Computed properties of Cd2SnSiAsSb3 (P1)

Cd2SnSiAsSb3 was built from Cd2Sn2AsSb3 (C2) by replacing 50% of the Sn by Si in an ordered pattern.

Structure relaxed by r2SCAN in our DFT code. Also run on that structure: G0W0@HSE06 (VASP). Relaxed separately: PBEsol (our DFT code).

Computing times, on virtual CPUs of a shared AMD EPYC server
Method | k-points | One run
r2SCAN (our DFT code) | 5×5×5 | 3.5 min on 1 CPU
r2SCAN (VASP) | 5×5×5 | not given
PBEsol (our DFT code) | 5×5×5 | 2 min on 1 CPU
TASK (GPAW) | 5×5×5 | not given
r2SCAN+rVV10 (our DFT code) | 5×5×5 | 84 s on 1 CPU
HISS (our DFT code) | 3×3×3 | 2.2 min on 1 CPU
HSE06 (VASP) | 3×3×3 | not given
G0W0@HSE06 (VASP) | 2×2×2 | not given
evGW0@r2SCAN (VASP) | 2×2×2 | not given
One run is the wall time to compute the 8-atom cell from scratch, at fixed geometry with those k-points, plus any analysis of its bands, orbitals and charges, which differs between methods. Semilocal runs correct the energies, forces and stresses of HISS (our DFT code) and HSE06 (VASP) for a coarse k-mesh, and a single run's time leaves them out.

The G0W0@HSE06 gap is rough, as its basis and k-mesh aren't fully converged. Spin-orbit coupling is left out of the properties listed below, though the crystal holds Sb.

The crystal is triclinic (P1). Its primitive cell in POSCAR format:
Cd2SnSiAsSb3
1.0
6.8532 -3.1716 -0.0548
6.8654 3.1985 -0.0552
-2.7992 -0.0057 5.675
As Cd Si Sn Sb
1 2 1 1 3
Direct
0.2654 0.7499 0.4913
0.121 0.1212 0.8584
0.8851 0.8788 0.1429
0.5946 0.6448 0.3817
0.3563 0.3996 0.6162
0.7246 0.2887 0.0249
0.9591 0.5254 0.7292
0.4979 0.9876 0.2554

Property | Method and value
Band gap (eV) | r2SCAN gives 0.24, G0W0@HSE06 gives 0.57
Formation energy (eV/atom) | r2SCAN gives −0.067, PBEsol gives 0.022
Volume per atom (Å³) | r2SCAN gives 30.87, PBEsol gives 30.31
Bulk modulus (GPa) | PBEsol gives 49
Shear modulus (GPa) | PBEsol gives 22
Debye temperature from elasticity (K) | PBEsol gives 211

The r2SCAN gap is so narrow that the bands may be crossed or inverted. The self-consistent evGW0@r2SCAN in the program VASP gives a band gap of 0.48 eV. The hybrid HISS in our DFT code disagrees on the band gap, giving 0.92 eV.

At 0 K, r2SCAN finds no imaginary vibration at the zone centre.